Relaxed structures: Ga8P3As2Sb3

One point defect at a time was put into Ga8P3As2Sb3: Ga vacancy (next to 4 P); Ga-on-Sb antisite (site 3 of 3). The perfect cell has 48 atoms. Its lattice was held, and the atoms relaxed.

A neutral Ga vacancy (next to 4 P) in Ga8P3As2Sb3 (P3m1), 48-atom cell, relaxed in r2SCAN:
{"group": "P31m", "cell": {"a": 7.039, "c": 26.841}, "sites": [["As", "1a", 0, 0, 0.1411], ["As", "2b", "1/3", "2/3", 0.1431], ["As", "3c", 0, 0.3325, 0.7928], ["Ga", "1a", 0, 0, 0.2313], ["Ga", "1a", 0, 0, 0.5094], ["Ga", "1a", 0, 0, 0.7636], ["Ga", "2b", "1/3", "2/3", 0.2332], ["Ga", "2b", "1/3", "2/3", 0.509], ["Ga", "2b", "1/3", "2/3", 0.764], ["Ga", "2b", "1/3", "2/3", 0.9994], ["Ga", "3c", 0, 0.3262, 0.887], ["Ga", "3c", 0, 0.3327, 0.3708], ["Ga", "3c", 0, 0.3336, 0.6244], ["Ga", "3c", 0, 0.3367, 0.1097], ["P", "1a", 0, 0, 0.9148], ["P", "2b", "1/3", "2/3", 0.9103], ["P", "3c", 0, 0.3337, 0.536], ["P", "3c", 0, 0.345, 0.0237], ["Sb", "1a", 0, 0, 0.4101], ["Sb", "1a", 0, 0, 0.6638], ["Sb", "2b", "1/3", "2/3", 0.4097], ["Sb", "2b", "1/3", "2/3", 0.6642], ["Sb", "3c", 0, 0.3316, 0.2731]]}

A neutral Ga vacancy (next to 4 P) in Ga8P3As2Sb3 (P3m1), 48-atom cell, relaxed in PBEsol:
{"group": "P31m", "cell": {"a": 7.016, "c": 26.753}, "sites": [["As", "1a", 0, 0, 0.8596], ["As", "2b", "1/3", "2/3", 0.8584], ["As", "3c", 0, 0.3316, 0.2061], ["Ga", "1a", 0, 0, 0.2362], ["Ga", "1a", 0, 0, 0.4902], ["Ga", "1a", 0, 0, 0.7693], ["Ga", "2b", "1/3", "2/3", 0.0005], ["Ga", "2b", "1/3", "2/3", 0.2349], ["Ga", "2b", "1/3", "2/3", 0.4905], ["Ga", "2b", "1/3", "2/3", 0.768], ["Ga", "3c", 0, 0.3242, 0.112], ["Ga", "3c", 0, 0.3328, 0.6295], ["Ga", "3c", 0, 0.3341, 0.3753], ["Ga", "3c", 0, 0.3357, 0.8918], ["P", "1a", 0, 0, 0.0813], ["P", "2b", "1/3", "2/3", 0.0897], ["P", "3c", 0, 0.3337, 0.4638], ["P", "3c", 0, 0.3377, 0.9781], ["Sb", "1a", 0, 0, 0.3358], ["Sb", "1a", 0, 0, 0.5897], ["Sb", "2b", "1/3", "2/3", 0.3349], ["Sb", "2b", "1/3", "2/3", 0.5901], ["Sb", "3c", 0, 0.332, 0.7273]]}

A neutral Ga vacancy (next to 4 P) in Ga8P3As2Sb3 (P3m1), 48-atom cell, relaxed in r2SCAN+rVV10:
{"group": "P31m", "cell": {"a": 7.01, "c": 26.754}, "sites": [["As", "1a", 0, 0, 0.1412], ["As", "2b", "1/3", "2/3", 0.1427], ["As", "3c", 0, 0.3321, 0.7931], ["Ga", "1a", 0, 0, 0.2313], ["Ga", "1a", 0, 0, 0.5094], ["Ga", "1a", 0, 0, 0.7635], ["Ga", "2b", "1/3", "2/3", 0.2328], ["Ga", "2b", "1/3", "2/3", 0.5091], ["Ga", "2b", "1/3", "2/3", 0.7643], ["Ga", "2b", "1/3", "2/3", 0.9995], ["Ga", "3c", 0, 0.3258, 0.8872], ["Ga", "3c", 0, 0.3329, 0.3707], ["Ga", "3c", 0, 0.3338, 0.6244], ["Ga", "3c", 0, 0.3359, 0.1094], ["P", "1a", 0, 0, 0.9158], ["P", "2b", "1/3", "2/3", 0.9103], ["P", "3c", 0, 0.3337, 0.536], ["P", "3c", 0, 0.3408, 0.0232], ["Sb", "1a", 0, 0, 0.4101], ["Sb", "1a", 0, 0, 0.6639], ["Sb", "2b", "1/3", "2/3", 0.4098], ["Sb", "2b", "1/3", "2/3", 0.6645], ["Sb", "3c", 0, 0.332, 0.2731]]}

A neutral Ga-on-Sb antisite (site 3 of 3) in Ga8P3As2Sb3 (P3m1), 48-atom cell, relaxed in r2SCAN:
{"group": "P31m", "cell": {"a": 7.039, "c": 26.841}, "sites": [["As", "1a", 0, 0, 0.1435], ["As", "2b", "1/3", "2/3", 0.1444], ["As", "3c", 0, 0.3329, 0.7912], ["Ga", "1a", 0, 0, 0.2342], ["Ga", "1a", 0, 0, 0.4155], ["Ga", "1a", 0, 0, 0.5054], ["Ga", "1a", 0, 0, 0.761], ["Ga", "1a", 0, 0, 0.9986], ["Ga", "2b", "1/3", "2/3", 0.2355], ["Ga", "2b", "1/3", "2/3", 0.5089], ["Ga", "2b", "1/3", "2/3", 0.7617], ["Ga", "2b", "1/3", "2/3", 0.9984], ["Ga", "3c", 0, 0.3053, 0.3726], ["Ga", "3c", 0, 0.3331, 0.8833], ["Ga", "3c", 0, 0.3339, 0.1138], ["Ga", "3c", 0, 0.3349, 0.623], ["P", "1a", 0, 0, 0.9099], ["P", "2b", "1/3", "2/3", 0.9097], ["P", "3c", 0, 0.3336, 0.5356], ["P", "3c", 0, 0.3336, 0.0254], ["Sb", "1a", 0, 0, 0.6622], ["Sb", "2b", "1/3", "2/3", 0.409], ["Sb", "2b", "1/3", "2/3", 0.6631], ["Sb", "3c", 0, 0.3322, 0.2749]]}

A neutral Ga-on-Sb antisite (site 3 of 3) in Ga8P3As2Sb3 (P3m1), 48-atom cell, relaxed in PBEsol:
{"group": "P31m", "cell": {"a": 7.016, "c": 26.753}, "sites": [["As", "1a", 0, 0, 0.857], ["As", "2b", "1/3", "2/3", 0.8561], ["As", "3c", 0, 0.3327, 0.2086], ["Ga", "1a", 0, 0, 0.0015], ["Ga", "1a", 0, 0, 0.2389], ["Ga", "1a", 0, 0, 0.4933], ["Ga", "1a", 0, 0, 0.5832], ["Ga", "1a", 0, 0, 0.7663], ["Ga", "2b", "1/3", "2/3", 0.0018], ["Ga", "2b", "1/3", "2/3", 0.238], ["Ga", "2b", "1/3", "2/3", 0.4911], ["Ga", "2b", "1/3", "2/3", 0.765], ["Ga", "3c", 0, 0.303, 0.6272], ["Ga", "3c", 0, 0.333, 0.1164], ["Ga", "3c", 0, 0.3339, 0.8867], ["Ga", "3c", 0, 0.3352, 0.3769], ["P", "1a", 0, 0, 0.0902], ["P", "2b", "1/3", "2/3", 0.0905], ["P", "3c", 0, 0.3337, 0.9752], ["P", "3c", 0, 0.3337, 0.4645], ["Sb", "1a", 0, 0, 0.3377], ["Sb", "2b", "1/3", "2/3", 0.3365], ["Sb", "2b", "1/3", "2/3", 0.5911], ["Sb", "3c", 0, 0.3321, 0.725]]}

A neutral Ga-on-Sb antisite (site 3 of 3) in Ga8P3As2Sb3 (P3m1), 48-atom cell, relaxed in r2SCAN+rVV10:
{"group": "P31m", "cell": {"a": 7.01, "c": 26.754}, "sites": [["As", "1a", 0, 0, 0.1435], ["As", "2b", "1/3", "2/3", 0.1444], ["As", "3c", 0, 0.3329, 0.7912], ["Ga", "1a", 0, 0, 0.2341], ["Ga", "1a", 0, 0, 0.4158], ["Ga", "1a", 0, 0, 0.5056], ["Ga", "1a", 0, 0, 0.7609], ["Ga", "1a", 0, 0, 0.9986], ["Ga", "2b", "1/3", "2/3", 0.2355], ["Ga", "2b", "1/3", "2/3", 0.5087], ["Ga", "2b", "1/3", "2/3", 0.7617], ["Ga", "2b", "1/3", "2/3", 0.9984], ["Ga", "3c", 0, 0.3045, 0.3726], ["Ga", "3c", 0, 0.3331, 0.8833], ["Ga", "3c", 0, 0.3339, 0.1138], ["Ga", "3c", 0, 0.3349, 0.623], ["P", "1a", 0, 0, 0.9098], ["P", "2b", "1/3", "2/3", 0.9096], ["P", "3c", 0, 0.3335, 0.5355], ["P", "3c", 0, 0.3337, 0.0254], ["Sb", "1a", 0, 0, 0.6623], ["Sb", "2b", "1/3", "2/3", 0.4089], ["Sb", "2b", "1/3", "2/3", 0.6632], ["Sb", "3c", 0, 0.3322, 0.275]]}
